Relaxed structures from a DFT study of Na on Ce's site in CeO2 (Fm-3m)

They can include metastable forms and reference structures, such as a clean host or a free molecule. Learned potentials proposed many of the starting structures, and made any amorphous part.

A periodic cell (Ce19NaO40, charge -3), relaxed in r2SCAN:
60
Lattice="-2.7188 5.4377 8.1565 8.1565 5.4377 2.7188 -8.1565 5.4377 -2.7188" pbc="T T T"
Na -8.154 5.438 -2.717
O -6.716 6.867 -1.278
Ce -2.692 2.682 -0.009
Ce -5.46 5.439 -0.033
Ce 0.002 5.439 0
Ce -2.693 8.194 -0.009
O -4.082 4.07 1.337
O -1.363 4.093 1.333
O -4.083 6.808 1.34
O -1.364 6.784 1.333
O 1.332 4.091 1.366
O 4.038 4.087 1.379
O -6.797 6.788 1.399
O 1.335 6.784 1.363
O 4.037 6.793 1.379
O -1.44 9.442 1.444
O 1.444 9.445 1.442
O -4.118 9.527 1.359
Ce -0.01 2.683 2.694
Ce -2.72 5.439 2.694
Ce 2.693 5.439 2.719
Ce -5.437 8.158 2.723
Ce -0.007 8.19 2.692
Ce -2.683 10.874 2.695
O -1.378 4.086 4.035
O -4.074 6.789 4.041
O -1.377 6.792 4.038
O -9.433 9.445 3.997
O 1.34 4.069 4.085
O 1.34 6.807 4.086
O 4.041 6.786 4.078
O -6.758 9.529 4.081
O -4.054 9.509 4.074
O -1.337 9.523 4.12
O 1.358 9.528 4.118
O -4.054 12.245 4.072
O -1.34 12.228 4.121
O 6.716 6.869 4.162
Ce 2.722 8.159 5.438
Ce -5.409 10.877 5.435
Ce -0.035 5.436 5.461
Ce -2.707 8.122 5.465
Ce 0.001 10.877 5.467
Ce -2.708 13.633 5.463
O -4.158 6.871 6.716
O -1.277 6.869 6.718
O 1.398 6.789 6.799
O -6.754 9.524 6.778
O -4.052 9.53 6.794
O -1.353 9.529 6.825
O 1.366 9.507 6.819
O 4.08 9.529 6.759
O -6.755 12.228 6.778
O -4.051 12.222 6.793
O -1.356 12.223 6.823
O 1.366 12.244 6.819
Ce -0.026 8.123 8.17
Ce 2.744 10.879 8.192
Ce -0.025 13.63 8.164
O 3.994 9.443 9.432

A periodic cell (Ce19NaO40, charge -1), relaxed in r2SCAN:
60
Lattice="-2.7188 5.4377 8.1565 8.1565 5.4377 2.7188 -8.1565 5.4377 -2.7188" pbc="T T T"
O -4.076 6.841 -1.346
Ce -5.404 5.362 -0.051
Ce -2.693 2.676 -0.013
Ce 0.019 5.437 0.016
Ce -2.684 8.183 0.022
Na -0.191 10.673 -0.003
O 1.335 1.299 0.723
O -6.794 6.792 1.073
O -4.082 4.067 1.322
O -1.366 4.098 1.324
O 1.373 4.044 1.394
O 4.086 4.155 1.395
O -4.076 6.775 1.354
O 1.337 6.764 1.355
O -4.128 9.514 1.364
O -1.344 6.773 1.452
O -1.453 9.422 1.453
O 1.451 9.414 1.473
Ce -0.09 2.739 2.679
Ce -2.721 5.453 2.728
Ce 2.696 5.463 2.73
Ce -5.43 8.162 2.677
Ce 0.002 8.187 2.733
Ce -2.69 10.882 2.696
O -1.358 4.098 4.015
O -4.066 6.83 4.034
O -9.419 9.424 3.981
O 1.318 4.071 4.116
O 1.345 6.794 4.07
O 4.048 6.786 4.066
O -4.057 9.523 4.088
O 1.367 9.525 4.131
O -6.741 9.555 4.092
O -1.351 9.551 4.103
O -4.077 12.254 4.09
O -1.344 12.261 4.13
O 6.712 6.872 4.172
O -1.364 6.808 4.341
Ce 2.734 8.158 5.426
Ce -5.418 10.912 5.441
Ce -0.001 10.895 5.414
Ce 0.025 5.373 5.481
Ce -2.773 8.194 5.471
Ce -2.722 13.626 5.472
O -4.151 6.884 6.703
O 4.108 9.549 6.748
O 1.359 12.28 6.686
O 1.357 6.842 6.774
O -6.739 9.546 6.773
O -4.045 9.549 6.793
O -1.309 9.497 6.783
O 1.423 9.578 6.81
O -4.062 12.212 6.849
O -1.358 12.194 6.826
O -1.381 6.748 7.393
Ce 0.132 8.288 8.162
Ce 2.774 10.914 8.173
Ce -0.023 13.618 8.152
O 3.993 9.422 9.411
O 1.32 12.264 9.488

A periodic cell (Ce19NaO40, charge +1, atomic moments summing to 1.8 μB), relaxed in r2SCAN:
60
Lattice="-2.7188 5.4377 8.1565 8.1565 5.4377 2.7188 -8.1565 5.4377 -2.7188" pbc="T T T"
O -4.195 6.864 -1.351
Ce -2.647 2.678 -0.018
Ce -5.363 5.336 0.035
Ce 0.012 5.433 0.016
Ce -2.709 8.157 0.04
Na -0.325 10.535 0.017
O 1.227 1.167 0.644
O -6.803 6.784 1.085
O -4.053 4.049 1.347
O -1.35 4.086 1.335
O -4.138 9.515 1.347
O 1.4 3.973 1.368
O 4.116 4.195 1.383
O -4.061 6.763 1.366
O 1.375 6.774 1.354
O 1.426 9.5 1.446
O -1.318 6.754 1.456
O -1.494 9.369 1.484
Ce -0.097 2.761 2.738
Ce -2.707 5.456 2.74
Ce 2.732 5.475 2.72
Ce -5.436 8.171 2.669
Ce 0.009 8.183 2.734
Ce -2.696 10.886 2.694
O -1.348 4.106 4.043
O -4.073 6.858 4.032
O -9.452 9.515 4.019
O 1.328 4.078 4.09
O 1.395 6.786 4.067
O 4.107 6.79 4.064
O 6.821 6.833 4.146
O 1.385 9.506 4.133
O -6.753 9.565 4.078
O -4.073 9.555 4.061
O -1.341 9.581 4.095
O -4.133 12.27 4.105
O -1.379 12.28 4.123
O -1.34 6.83 4.329
Ce 0.06 5.373 5.413
Ce -2.788 8.246 5.382
Ce 2.753 8.162 5.431
Ce -5.458 10.911 5.443
Ce 0.001 10.916 5.401
Ce -2.749 13.63 5.483
O -4.02 6.858 6.727
O 1.342 12.307 6.675
O 1.243 6.876 6.781
O -1.291 9.419 6.787
O -4.044 9.545 6.774
O -6.741 9.551 6.788
O 1.454 9.626 6.805
O 4.128 9.564 6.756
O -1.376 12.198 6.819
O -4.114 12.194 6.86
O -1.49 6.598 7.514
Ce -0.022 13.642 8.148
Ce 0.232 8.406 8.157
Ce 2.819 10.951 8.16
O 3.96 9.383 9.401
O 1.389 12.295 9.471

A periodic cell (Ce19NaO40, charge -2, atomic moments summing to 0.9 μB), relaxed in r2SCAN:
60
Lattice="-2.7188 5.4377 8.1565 8.1565 5.4377 2.7188 -8.1565 5.4377 -2.7188" pbc="T T T"
Na -8.137 5.438 -2.712
O -6.719 6.873 -1.278
Ce -2.703 2.705 0.001
Ce -5.452 5.442 -0.021
Ce 0.002 5.442 0.002
Ce -2.7 8.181 0.001
O -4.079 4.077 1.348
O -1.36 4.091 1.344
O -4.079 6.808 1.348
O -1.359 6.793 1.347
O 1.344 4.099 1.366
O 4.052 4.085 1.381
O -6.796 6.794 1.398
O 1.345 6.789 1.367
O 4.053 6.799 1.378
O -4.103 9.527 1.364
O -1.427 9.463 1.432
O 1.44 9.457 1.441
Ce 0.005 2.701 2.706
Ce -2.715 5.443 2.7
Ce 2.7 5.443 2.726
Ce -5.434 8.16 2.725
Ce 0.008 8.188 2.703
Ce -2.694 10.88 2.709
O -1.369 4.089 4.047
O -1.367 6.8 4.049
O -9.438 9.457 4.008
O 1.348 4.074 4.087
O -4.072 6.798 4.058
O 1.346 6.806 4.085
O 4.055 6.797 4.082
O 6.732 6.862 4.149
O -6.76 9.526 4.084
O -4.053 9.515 4.078
O -1.339 9.525 4.109
O 1.363 9.525 4.118
O -4.056 12.248 4.08
O -1.339 12.238 4.111
Ce 2.722 8.16 5.443
Ce -5.411 10.881 5.441
Ce -0.021 5.441 5.458
Ce -2.699 8.139 5.457
Ce 0.008 10.879 5.464
Ce -2.697 13.624 5.458
O -4.143 6.858 6.735
O -1.285 6.866 6.727
O 1.393 6.797 6.803
O -6.759 9.525 6.787
O -4.056 9.525 6.795
O -1.35 9.531 6.819
O 1.368 9.514 6.823
O 4.084 9.526 6.776
O -6.758 12.234 6.786
O -4.053 12.233 6.796
O -1.348 12.226 6.82
O 1.367 12.247 6.822
Ce -0.015 8.133 8.169
Ce 2.732 10.878 8.182
Ce -0.017 13.628 8.17
O 4.013 9.466 9.453

A periodic cell (Ce19NaO40, atomic moments summing to 0.9 μB), relaxed in r2SCAN:
60
Lattice="-2.7188 5.4377 8.1565 8.1565 5.4377 2.7188 -8.1565 5.4377 -2.7188" pbc="T T T"
O -4.14 6.843 -1.352
Ce -2.671 2.678 -0.019
Ce -5.373 5.333 0.01
Ce 0.015 5.442 0.013
Ce -2.692 8.173 0.026
Na -0.249 10.605 0.016
O 1.274 1.252 0.672
O -6.798 6.783 1.078
O -4.066 4.052 1.342
O -1.358 4.097 1.325
O 1.375 4.009 1.38
O 4.097 4.168 1.388
O -4.065 6.766 1.359
O 1.359 6.766 1.356
O -4.132 9.511 1.354
O -1.333 6.765 1.458
O -1.472 9.398 1.464
O 1.452 9.451 1.469
Ce -0.101 2.754 2.725
Ce -2.718 5.456 2.734
Ce 2.72 5.467 2.72
Ce -5.432 8.162 2.673
Ce 0.011 8.187 2.726
Ce -2.687 10.888 2.69
O -1.357 4.109 4.025
O -4.073 6.846 4.031
O -9.419 9.46 3.993
O 1.326 4.068 4.102
O 1.375 6.783 4.063
O 4.082 6.783 4.065
O -4.064 9.545 4.067
O 1.374 9.512 4.138
O -6.742 9.559 4.083
O -1.346 9.568 4.094
O -4.114 12.267 4.092
O -1.363 12.274 4.13
O 6.768 6.863 4.162
O -1.355 6.819 4.342
Ce 0.049 5.358 5.431
Ce -2.793 8.233 5.409
Ce 2.74 8.162 5.43
Ce -5.439 10.911 5.442
Ce 0.001 10.907 5.408
Ce -2.731 13.632 5.483
O -4.088 6.879 6.709
O 1.352 12.291 6.675
O 1.293 6.851 6.775
O -6.737 9.547 6.777
O -1.307 9.455 6.781
O -4.045 9.555 6.781
O 1.432 9.596 6.816
O 4.119 9.559 6.758
O -1.368 12.193 6.823
O -4.093 12.208 6.853
O -1.443 6.691 7.487
Ce -0.019 13.625 8.148
Ce 0.169 8.339 8.165
Ce 2.794 10.928 8.172
O 3.987 9.407 9.412
O 1.36 12.276 9.482

A periodic cell (Ce19NaO40, charge -1), relaxed in r2SCAN:
60
Lattice="-2.7188 5.4377 8.1565 8.1565 5.4377 2.7188 -8.1565 5.4377 -2.7188" pbc="T T T"
O -4.364 4.072 -1.393
O -6.683 6.855 -1.303
Ce -2.659 8.16 -0.097
Ce -2.722 2.692 -0.02
Ce -5.425 5.527 0.017
O -4.049 4.092 1.327
O -1.336 4.091 1.321
O 1.353 4.123 1.344
O -4.08 6.815 1.302
O -1.364 6.789 1.342
O -3.883 9.53 1.338
O -1.115 9.526 1.341
O 0.351 9.571 1.259
O -6.782 6.765 1.383
O 1.392 6.864 1.384
Ce 0.018 2.691 2.673
Ce -2.712 5.405 2.681
Ce 2.748 5.421 2.697
Ce -5.377 8.163 2.697
Ce -2.668 10.943 2.724
Ce -0.034 8.012 2.834
O -1.333 4.047 4.032
O -4.069 6.794 4.008
O -9.392 9.429 4.015
O 1.407 9.471 3.981
O 1.45 4.037 4.058
O -1.395 6.718 4.071
O 1.352 6.736 4.119
O 4.042 6.799 4.056
O 6.711 6.884 4.136
O -6.718 9.481 4.067
O -4.044 9.538 4.06
O -1.34 9.477 4.09
O -4.04 12.25 4.052
O -1.318 12.203 4.1
Ce 2.738 8.149 5.417
Ce 0.011 10.838 5.419
Ce -5.427 10.873 5.408
Ce -2.69 13.629 5.445
Ce -0.003 5.394 5.475
Ce -2.734 8.137 5.453
O -4.167 6.904 6.678
O -1.252 6.888 6.691
O 1.357 9.487 6.739
O 4.096 9.522 6.744
O 1.415 6.762 6.806
O -1.402 9.53 6.802
O -4.172 9.551 6.792
O -6.713 12.221 6.778
O -4.025 12.227 6.772
O -1.337 12.19 6.796
O 1.371 12.219 6.781
Na -2.748 5.69 7.953
Ce -0.018 8.123 8.127
Ce 0.019 13.523 8.053
Ce -2.72 10.875 8.152
Ce 2.753 10.869 8.151
O 4.017 9.455 9.404
O 1.337 9.496 9.496
O 1.354 12.2 9.495

A periodic cell (Ce38NaO78, charge -3), relaxed in r2SCAN:
117
Lattice="-8.1565 5.4377 8.1565 -8.1565 -8.1565 5.4377 8.1565 5.4377 8.1565" pbc="T T T"
Na 0.001 0 0.001
O -1.443 -1.446 1.439
Ce -2.691 -0.002 2.689
O -4.08 -4.08 4.072
O -4.08 -1.369 4.082
O -1.353 -1.357 4.107
O -1.353 1.345 4.12
O 1.351 1.345 4.118
O -4.076 1.365 4.077
Ce -5.466 -5.468 5.44
Ce -2.721 -2.721 5.428
Ce -5.436 0.01 5.436
Ce 0 -0.006 5.448
Ce -2.721 2.717 5.44
Ce 2.72 2.715 5.439
O -6.716 3.999 6.711
O -6.804 -4.05 6.794
O -4.079 -4.076 6.806
O -6.789 -1.361 6.798
O -4.079 -1.36 6.797
O -1.371 -1.36 6.798
O -6.803 1.33 6.8
O -4.078 1.356 6.79
O -1.361 1.36 6.822
O 1.36 1.361 6.822
O -4.044 4.084 6.805
O -1.346 4.07 6.799
O 1.346 4.071 6.798
O 4.042 4.085 6.806
O -6.715 -6.72 6.884
Ce -8.158 -5.472 8.129
Ce -5.436 -2.731 8.159
Ce -8.157 -0.009 8.152
Ce -2.721 0 8.168
Ce -5.466 2.748 8.155
Ce 0 2.712 8.173
Ce -2.711 5.436 8.155
Ce 2.709 5.438 8.158
O -9.524 -4.089 9.519
O -6.79 -4.089 9.52
O -4.077 -4.085 9.518
O -9.518 -1.384 9.518
O -6.796 -1.385 9.517
O -4.08 -1.351 9.514
O -1.353 -1.363 9.488
O -9.509 1.319 9.503
O -6.806 1.319 9.503
O -4.08 1.36 9.522
O -1.368 1.362 9.526
O 1.367 1.362 9.526
O -4.044 4.086 9.51
O -1.346 4.079 9.523
O 1.345 4.078 9.524
O 4.044 4.086 9.509
O -6.715 3.993 9.593
Ce -8.157 2.746 10.842
Ce -5.467 5.435 10.846
Ce -8.158 -2.736 10.869
Ce -2.691 -2.718 10.905
Ce -10.878 -0.003 10.874
Ce -5.437 -0.002 10.873
Ce -0.001 -0.028 10.909
Ce -2.721 2.719 10.878
Ce 2.719 2.72 10.877
Ce 0.001 5.453 10.882
O -12.201 -1.368 12.243
O -9.502 -1.361 12.228
O -6.812 -1.361 12.228
O -4.114 -1.369 12.242
O -1.443 -1.275 12.158
O -9.525 1.355 12.226
O -6.789 1.355 12.225
O -4.078 1.357 12.23
O -1.352 1.398 12.248
O 1.351 1.398 12.249
O -4.077 4.069 12.237
O -1.362 4.103 12.234
O 1.361 4.102 12.234
O -4.081 6.802 12.234
O -1.367 6.806 12.231
O 1.366 6.807 12.233
O -6.804 4.08 12.263
Ce -8.157 0.006 13.579
Ce -2.692 -0.03 13.596
Ce -5.437 2.717 13.583
Ce -0.001 2.727 13.599
Ce -2.721 5.449 13.593
Ce -0.001 8.19 13.622
O -12.199 -1.367 14.945
O -4.113 -1.367 14.946
O -9.518 1.357 14.929
O -6.796 1.357 14.93
O -4.079 6.794 14.945
O -1.443 9.437 14.868
O -9.504 -1.354 14.953
O -6.811 -1.353 14.953
O -1.442 -1.282 15.04
O -4.08 1.362 14.962
O -1.354 1.387 14.951
O -6.787 4.077 14.954
O -4.079 4.077 14.954
O -1.369 4.078 14.953
O -1.354 6.768 14.958
Ce -10.877 0.003 16.313
Ce -5.436 0 16.312
Ce -8.159 2.724 16.303
Ce -2.721 2.707 16.315
Ce -5.437 5.439 16.324
Ce -2.692 8.185 16.311
O -9.509 1.373 17.633
O -6.805 1.373 17.632
O -6.805 4.074 17.644
O -4.082 1.353 17.674
O -4.078 4.086 17.669
O -4.078 6.797 17.68
Ce -5.466 2.72 19.063
O -6.715 4.164 20.312

A periodic cell (Ce38NaO78, charge -1), relaxed in r2SCAN:
117
Lattice="-8.1565 5.4377 8.1565 -8.1565 -8.1565 5.4377 8.1565 5.4377 8.1565" pbc="T T T"
O -1.463 -1.479 1.45
Ce -2.694 -0.008 2.687
O 1.37 1.348 3.798
O -4.013 -4.029 4.059
O -4.061 -1.35 4.071
O -1.319 -1.338 4.105
O -4.06 1.366 4.072
O -1.331 1.363 4.131
O -6.828 -6.842 4.665
Ce -5.299 -5.312 5.426
Ce -2.665 -2.68 5.432
Ce -5.42 0.003 5.43
Ce 0.015 -0.001 5.425
Ce -2.705 2.702 5.44
Ce 2.734 2.714 5.402
O -6.827 -6.851 6.146
O 1.373 1.354 6.693
O -6.703 3.978 6.707
O -6.755 -4.106 6.809
O -4.013 -4.023 6.804
O -6.778 -1.392 6.788
O -4.061 -1.336 6.795
O -1.336 -1.349 6.785
O -6.793 1.312 6.801
O -4.071 1.368 6.789
O -1.348 1.357 6.824
O -4.031 4.091 6.816
O -1.345 4.078 6.786
O 1.351 4.064 6.788
O 4.034 4.074 6.779
Ce -8.227 -5.423 8.114
Ce -8.148 -0.017 8.149
Ce 0.007 2.72 8.141
Ce -5.427 -2.717 8.168
Ce -2.717 0 8.157
Ce -5.466 2.725 8.159
O -9.52 -4.097 9.485
O -6.805 -4.09 9.523
O -4.076 -4.1 9.505
O -9.51 -1.393 9.512
O -6.783 -1.387 9.512
O -4.07 -1.359 9.512
O -1.339 -1.346 9.473
O -9.506 1.301 9.501
O -6.801 1.316 9.502
O -4.075 1.367 9.52
O -1.361 1.359 9.543
O 1.351 1.358 9.452
O -4.03 4.095 9.505
O -1.346 4.081 9.503
O 1.344 4.074 9.512
O 4.035 4.074 9.494
O -6.7 3.983 9.635
Ce -8.148 2.729 10.848
Ce 2.728 2.734 10.848
Ce -5.4 5.355 10.845
Ce -8.146 -2.733 10.868
Ce -2.695 -2.727 10.901
Ce -10.851 -0.006 10.851
Ce -5.429 -0.001 10.874
Ce -0.069 0.015 10.909
Ce -2.707 2.718 10.875
Ce 0.006 5.442 10.874
O -1.445 -1.276 12.136
O -9.515 -1.359 12.229
O -6.812 -1.36 12.224
O -4.11 -1.374 12.237
O -12.236 -1.333 12.208
O 1.401 1.346 12.192
O -9.487 1.363 12.227
O -6.765 1.359 12.23
O -4.056 1.35 12.239
O -1.329 1.398 12.245
O -4.067 4.06 12.211
O -1.345 4.092 12.231
O 1.373 4.074 12.226
O -4.066 6.772 12.247
O -1.354 6.805 12.229
O 1.376 6.791 12.23
O -6.767 4.085 12.327
Ce -10.856 -2.705 13.59
Ce -5.445 -2.727 13.579
Ce -8.146 0.012 13.585
Ce -2.7 -0.043 13.59
Ce -5.422 2.703 13.608
Ce 0.025 2.724 13.588
Ce -2.707 5.443 13.6
Ce 0.006 8.169 13.62
O -4.112 -1.375 14.938
O -9.478 1.367 14.945
O -6.779 1.36 14.935
O -1.335 1.389 14.934
O -4.07 4.077 14.942
O -1.348 4.063 14.943
O -1.46 9.407 14.855
O -9.52 -1.356 14.95
O -6.813 -1.358 14.95
O -12.241 -1.328 14.972
O -4.063 1.351 14.971
O -4.08 6.787 14.956
O -1.346 6.751 14.954
O -1.441 -1.281 15.051
O -6.779 4.079 15.074
Ce -10.85 0.001 16.321
Ce -5.432 -0.013 16.307
Ce -8.147 2.715 16.339
Ce -2.72 2.719 16.306
Ce -5.421 5.437 16.337
Ce -2.704 8.164 16.3
Na -0.202 10.671 16.307
O -9.497 1.374 17.637
O -6.779 1.368 17.631
O -4.07 4.06 17.645
O -4.078 1.351 17.702
O -4.087 6.778 17.676
O -6.787 4.078 17.948
Ce -5.409 2.636 19.072

A periodic cell (Ce38NaO78, charge +1, atomic moments summing to 1.8 μB), relaxed in r2SCAN:
117
Lattice="-8.1565 5.4377 8.1565 -8.1565 -8.1565 5.4377 8.1565 5.4377 8.1565" pbc="T T T"
O -1.511 -1.515 1.479
Ce -2.705 -0.012 2.698
O 1.363 1.358 3.83
O -3.996 -4.003 4.07
O -4.06 -1.341 4.065
O -1.312 -1.319 4.112
O -4.075 1.359 4.076
O -1.353 1.381 4.133
Ce -5.21 -5.211 5.434
Ce -2.641 -2.644 5.437
Ce -5.429 0.001 5.429
Ce 0.014 0.009 5.44
Ce 2.726 2.725 5.417
Ce -2.721 2.698 5.457
O -6.954 -6.979 6.083
O 1.366 1.361 6.701
O -6.743 4.067 6.729
O -6.738 -4.201 6.803
O -3.996 -3.995 6.806
O -6.785 -1.418 6.793
O -4.068 -1.322 6.796
O -1.336 -1.339 6.791
O -6.798 1.346 6.801
O -4.091 1.383 6.797
O -1.36 1.366 6.818
O -4.052 4.101 6.807
O -1.367 4.096 6.802
O 1.337 4.076 6.79
O 4.013 4.077 6.782
Ce -0.009 2.744 8.133
Ce -8.254 -5.389 8.204
Ce -5.433 -2.698 8.189
Ce -8.152 -0.009 8.155
Ce -2.746 0.014 8.15
Ce -5.482 2.755 8.166
O -9.532 -4.08 9.513
O -6.82 -4.061 9.53
O -4.082 -4.096 9.507
O -9.512 -1.384 9.516
O -6.788 -1.356 9.517
O -4.086 -1.359 9.514
O -1.366 -1.335 9.474
O -9.519 1.289 9.506
O -6.808 1.371 9.509
O -4.094 1.381 9.521
O -1.383 1.374 9.524
O 1.327 1.366 9.453
O -4.05 4.106 9.526
O -1.367 4.094 9.508
O 1.331 4.079 9.514
O 4.008 4.069 9.496
O -6.74 4.084 9.619
Ce -10.854 -0.002 10.841
Ce -0.099 0.048 10.822
Ce 2.715 2.74 10.836
Ce -8.161 -2.709 10.887
Ce -2.703 -2.732 10.897
Ce -5.43 0.015 10.882
Ce -8.159 2.731 10.86
Ce -2.716 2.721 10.88
Ce -5.38 5.34 10.94
Ce -0.007 5.434 10.875
O -6.821 -1.351 12.231
O -4.073 -1.369 12.237
O -12.356 -1.307 12.223
O -9.569 -1.346 12.237
O -1.357 -1.304 12.156
O 1.417 1.23 12.205
O -4.05 1.344 12.243
O -9.485 1.379 12.225
O -6.77 1.36 12.237
O -1.329 1.392 12.232
O 1.368 4.02 12.227
O -4.06 4.052 12.238
O -1.342 4.086 12.239
O -1.357 6.812 12.237
O 1.364 6.762 12.231
O -6.758 4.079 12.332
O -4.062 6.767 12.258
O -15.11 -1.549 12.95
Ce -10.89 -2.708 13.599
Ce -5.449 -2.724 13.578
Ce -8.158 0.019 13.591
Ce -2.678 -0.047 13.589
Ce -5.422 2.684 13.624
Ce 0.014 2.705 13.589
Ce -2.698 5.436 13.617
Ce -0.01 8.163 13.615
O -1.501 9.373 14.837
O -6.822 -1.361 14.95
O -4.078 -1.378 14.939
O -9.479 1.373 14.949
O -6.783 1.355 14.943
O -1.333 1.38 14.948
O -1.344 4.052 14.943
O -9.572 -1.352 14.959
O -12.354 -1.299 14.969
O -1.357 -1.307 15.034
O -4.057 1.339 14.962
O -4.073 4.075 14.954
O -1.35 6.737 14.961
O -4.09 6.786 14.964
O -6.785 4.079 15.076
Ce -10.853 0.004 16.341
Ce -5.434 -0.034 16.297
Ce -8.153 2.711 16.335
Ce -2.72 2.725 16.295
Ce -5.431 5.435 16.33
Ce -2.737 8.14 16.303
Na -0.35 10.537 16.326
O -6.776 1.341 17.633
O -9.503 1.377 17.635
O -4.069 4.047 17.649
O -4.078 1.339 17.681
O -4.104 6.771 17.685
O -6.8 4.07 17.934
Ce -5.386 2.614 18.987

A periodic cell (Ce38NaO78, charge -2, atomic moments summing to 0.9 μB), relaxed in r2SCAN:
117
Lattice="-8.1565 5.4377 8.1565 -8.1565 -8.1565 5.4377 8.1565 5.4377 8.1565" pbc="T T T"
O -1.431 -1.424 1.42
Ce -2.696 -0.001 2.694
O -4.08 -4.079 4.075
O -4.078 -1.363 4.077
O -1.355 -1.357 4.094
O -4.077 1.363 4.073
O -1.357 1.352 4.101
O 1.354 1.35 4.113
Ce -5.464 -5.463 5.44
Ce -2.72 -2.717 5.428
Ce -5.436 0.009 5.44
Ce -0.002 0 5.44
Ce -2.72 2.717 5.437
Ce 2.719 2.715 5.44
O -6.724 4.007 6.717
O -4.08 -4.077 6.801
O -6.804 -4.05 6.794
O -6.794 -1.357 6.797
O -4.078 -1.358 6.796
O -1.365 -1.358 6.798
O -6.803 1.336 6.797
O -4.08 1.36 6.793
O -1.361 1.361 6.814
O 1.361 1.36 6.819
O -4.05 4.084 6.8
O -1.35 4.075 6.797
O 1.351 4.076 6.796
O 4.054 4.082 6.802
O -6.722 -6.72 6.877
Ce -8.146 -5.468 8.132
Ce -5.436 -2.725 8.153
Ce -8.158 -0.002 8.153
Ce -2.721 0.001 8.164
Ce -5.464 2.747 8.156
Ce -0.001 2.716 8.166
Na -8.121 5.436 8.161
O -9.519 -4.085 9.515
O -6.792 -4.088 9.515
O -4.076 -4.079 9.518
O -9.519 -1.377 9.516
O -6.796 -1.38 9.514
O -4.078 -1.354 9.515
O -1.356 -1.358 9.501
O -9.513 1.334 9.506
O -6.803 1.324 9.504
O -4.081 1.363 9.518
O -1.364 1.361 9.524
O 1.365 1.36 9.527
O -4.048 4.085 9.51
O -1.348 4.079 9.519
O 1.349 4.079 9.52
O 4.051 4.086 9.51
O -6.719 3.998 9.59
Ce -8.148 2.745 10.842
Ce -5.465 5.437 10.846
Ce -8.157 -2.729 10.87
Ce -2.699 -2.719 10.896
Ce -10.877 0 10.873
Ce -5.437 -0.001 10.87
Ce 0.011 -0.022 10.905
Ce -2.721 2.721 10.877
Ce 2.719 2.723 10.88
Ce -0.001 5.45 10.879
O -12.208 -1.364 12.239
O -9.505 -1.358 12.229
O -6.807 -1.358 12.23
O -4.101 -1.363 12.237
O -1.426 -1.298 12.178
O -9.52 1.36 12.226
O -6.791 1.361 12.221
O -4.077 1.356 12.233
O -1.357 1.383 12.241
O 1.353 1.396 12.245
O -4.08 4.075 12.233
O -1.362 4.097 12.234
O 1.361 4.102 12.234
O -4.08 6.802 12.234
O -1.362 6.806 12.232
O 1.365 6.81 12.235
O -6.805 4.082 12.26
Ce -10.874 -2.717 13.594
Ce -5.443 -2.718 13.592
Ce -8.157 0.006 13.582
Ce -2.699 -0.021 13.598
Ce -5.436 2.723 13.585
Ce -0.001 2.725 13.595
Ce -2.72 5.448 13.594
Ce 0.011 8.189 13.616
O -12.206 -1.363 14.948
O -4.105 -1.361 14.948
O -9.518 1.361 14.934
O -6.796 1.361 14.93
O -4.077 6.798 14.95
O -1.426 9.461 14.888
O -9.505 -1.354 14.953
O -6.805 -1.355 14.952
O -1.428 -1.295 15.016
O -4.077 1.361 14.956
O -1.356 1.38 14.953
O -6.793 4.08 14.952
O -4.079 4.08 14.953
O -1.364 4.082 14.952
O -1.357 6.786 14.953
Ce -10.877 0.002 16.31
Ce -5.437 0.006 16.31
Ce -8.158 2.722 16.308
Ce -2.72 2.713 16.312
Ce -5.436 5.436 16.321
Ce -2.698 8.182 16.316
O -9.514 1.369 17.647
O -6.802 1.371 17.635
O -6.805 4.077 17.647
O -4.081 1.358 17.674
O -4.079 4.085 17.672
O -4.077 6.803 17.676
Ce -5.464 2.721 19.058
O -6.724 4.159 20.316
